Relaxed structures: Mo3Te4

In Mo3Te4, one Mo atom in 12 was replaced by V or Cr. All runs used one cell of 28 atoms, in which the atoms and the lattice relaxed.

V substituting for Mo in Mo3Te4 (R-3), 1 in 12, relaxed in r2SCAN:
28
Lattice="5.3076 -3.0314 7.9632 -5.1643 -2.9907 7.886 -0.0366 -5.8621 -7.8641" pbc="T T T"
Te 0.007 -5.887 -5.317
Mo -0.86 -7.163 -3.053
Mo 1.535 -6.024 -3.058
V -0.588 -4.466 -3.135
Te 3.217 -6.158 -0.9
Mo 0.666 -7.284 -0.797
Mo -1.528 -5.778 -0.794
Mo 0.873 -4.647 -0.768
Te 1.875 -9.187 0.995
Te 2.047 -2.74 1.008
Te -0.038 -5.903 1.481
Te -1.995 -3.215 2.997
Te -1.316 -8.931 3.098
Te 3.481 -5.675 3.095
Te -3.369 -6.233 4.931
Te 1.401 -2.963 4.89
Te 2.154 -8.655 4.958
Te 0.1 -6.003 6.527
Te 3.913 -6.05 7.001
Te -1.788 -2.697 6.971
Mo -0.782 -7.261 8.791
Mo 1.64 -6.112 8.796
Mo -0.56 -4.592 8.779
Te 1.456 -8.906 8.88
Mo 0.98 -4.706 11.047
Mo 0.779 -7.378 11.071
Mo -1.43 -5.853 11.058
Te 0.097 -5.953 13.319

V substituting for Mo in Mo3Te4 (R-3), 1 in 12, relaxed in PBEsol:
28
Lattice="5.1443 -2.9455 7.8654 -5.0459 -2.9392 7.8035 -0.0434 -5.6829 -7.7571" pbc="T T T"
Te -0.02 -5.71 -5.27
V -0.604 -4.289 -3.099
Mo -0.896 -6.98 -3.035
Mo 1.508 -5.877 -3.029
Mo 0.628 -7.141 -0.744
Mo -1.542 -5.58 -0.743
Mo 0.875 -4.491 -0.745
Te -3.78 -5.807 0.945
Te 1.873 -8.914 1.045
Te 1.924 -2.588 1.018
Te -0.023 -5.741 1.505
Te -1.9 -3.197 2.946
Te 3.295 -5.53 3.023
Te -1.295 -8.601 3.06
Te 2.008 -8.34 4.948
Te -3.246 -6.063 4.907
Te 1.338 -2.975 4.863
Te 0.06 -5.867 6.424
Te -1.881 -9.003 6.899
Te 3.792 -5.795 6.892
Te -1.814 -2.661 6.863
Mo -0.839 -7.097 8.674
Mo 1.606 -5.997 8.669
Mo -0.568 -4.437 8.662
Mo 0.709 -7.233 10.972
Mo -1.463 -5.678 10.957
Mo 0.965 -4.564 10.955
Te 0.062 -5.789 13.205

V substituting for Mo in Mo3Te4 (R-3), 1 in 12, relaxed in HSE06:
28
Lattice="5.2094 -2.9867 7.9823 -5.0956 -2.9545 7.9198 -0.0292 -5.7836 -7.8904" pbc="T T T"
Te 0.016 -5.825 -5.309
Mo -0.867 -7.057 -3.059
Mo 1.529 -5.922 -3.055
V -0.557 -4.435 -3.147
Mo 0.662 -7.194 -0.822
Mo -1.514 -5.706 -0.778
Mo 0.868 -4.587 -0.776
Te 1.842 -9.036 1.024
Te -3.781 -5.82 0.962
Te 1.984 -2.692 1.029
Te -0.024 -5.84 1.459
Te -1.936 -3.176 2.994
Te -1.327 -8.795 3.069
Te 3.394 -5.606 3.077
Te 1.367 -2.938 4.913
Te 2.052 -8.539 5.01
Te -3.308 -6.119 5.002
Te 0.075 -5.91 6.58
Te -1.892 -9.033 6.992
Te 3.804 -5.959 6.977
Te -1.795 -2.669 6.965
Mo -0.786 -7.17 8.843
Mo 1.61 -6.026 8.834
Mo -0.574 -4.519 8.801
Mo 0.753 -7.279 11.089
Mo -1.439 -5.777 11.09
Mo 0.951 -4.635 11.072
Te 0.079 -5.881 13.329

Cr substituting for Mo in Mo3Te4 (R-3), 1 in 12, relaxed in r2SCAN:
28
Lattice="5.032 -2.963 7.8397 -5.293 -3.097 7.9581 0.0129 -5.9948 -7.874" pbc="T T T"
Te -0.116 -5.918 -5.299
Mo -0.943 -7.253 -3.078
Mo 1.45 -6.115 -3.096
Cr -0.728 -4.686 -3.02
Te -1.884 -8.662 -0.917
Te 3.141 -6.285 -0.921
Mo 0.603 -7.421 -0.811
Mo -1.584 -5.885 -0.838
Mo 0.791 -4.736 -0.847
Te 1.883 -2.691 0.911
Te -3.815 -5.983 0.984
Te -0.018 -6.01 1.438
Te 3.331 -5.628 3.006
Te -1.567 -9.144 3.068
Te -1.993 -3.344 3.053
Te 1.803 -8.656 4.82
Te 1.328 -2.906 4.872
Te -3.598 -6.479 4.95
Te -0.255 -6.057 6.482
Te 3.587 -6.084 6.855
Mo 1.345 -6.166 8.715
Mo -1.069 -7.328 8.768
Mo -0.868 -4.662 8.763
Te 1.654 -3.42 8.816
Mo 0.502 -7.421 10.996
Mo -1.715 -5.938 11.033
Mo 0.696 -4.766 10.994
Te -0.142 -6.025 13.277

Cr substituting for Mo in Mo3Te4 (R-3), 1 in 12, relaxed in PBEsol:
28
Lattice="4.7504 -2.8483 7.6693 -5.2662 -3.1267 7.9016 0.0152 -5.8529 -7.739" pbc="T T T"
Te -0.202 -5.785 -5.245
Mo 1.383 -6.018 -3.07
Mo -1.027 -7.112 -3.029
Cr -0.779 -4.545 -2.99
Te -1.972 -8.481 -0.907
Mo 0.533 -7.294 -0.778
Mo -1.638 -5.737 -0.768
Mo 0.758 -4.627 -0.8
Te 1.689 -2.5 0.871
Te -3.774 -5.991 1.046
Te -0.05 -5.892 1.471
Te 3.096 -5.451 2.907
Te -1.71 -8.908 3.042
Te -1.923 -3.413 3.046
Te 1.49 -8.352 4.729
Te 1.214 -2.921 4.803
Te -3.617 -6.431 4.969
Te -0.485 -5.961 6.359
Te 3.282 -5.856 6.693
Te -2.212 -9.342 6.988
Mo -1.287 -7.214 8.639
Mo 1.146 -6.089 8.559
Mo -1.045 -4.554 8.628
Te 1.489 -3.372 8.717
Mo 0.305 -7.319 10.856
Mo -1.896 -5.811 10.917
Mo 0.534 -4.682 10.861
Te -0.31 -5.934 13.131

Cr substituting for Mo in Mo3Te4 (R-3), 1 in 12, relaxed in HSE06:
28
Lattice="4.6864 -2.8657 7.7095 -5.3872 -3.2139 8.0372 0.0482 -5.9943 -7.8407" pbc="T T T"
Te -0.253 -5.917 -5.265
Mo 1.344 -6.113 -3.108
Mo -1.039 -7.241 -3.044
Cr -0.829 -4.715 -2.976
Te -1.944 -8.638 -0.901
Mo 0.705 -4.739 -0.862
Mo 0.535 -7.413 -0.819
Mo -1.645 -5.893 -0.82
Te 1.669 -2.579 0.838
Te -3.775 -6.064 1.089
Te -0.027 -6.012 1.417
Te 3.122 -5.497 2.901
Te -1.86 -9.194 3.067
Te -1.98 -3.457 3.127
Te 1.379 -8.552 4.735
Te 1.226 -2.869 4.853
Te -3.792 -6.628 5.035
Te -0.645 -6.076 6.48
Te 3.147 -6.02 6.742
Te -2.344 -9.508 7.089
Mo 0.998 -6.179 8.67
Mo -1.39 -7.342 8.761
Mo -1.207 -4.698 8.753
Te 1.307 -3.466 8.789
Mo 0.198 -7.427 10.947
Mo 0.379 -4.787 10.949
Mo -2.013 -5.963 11.014
Te -0.405 -6.048 13.218
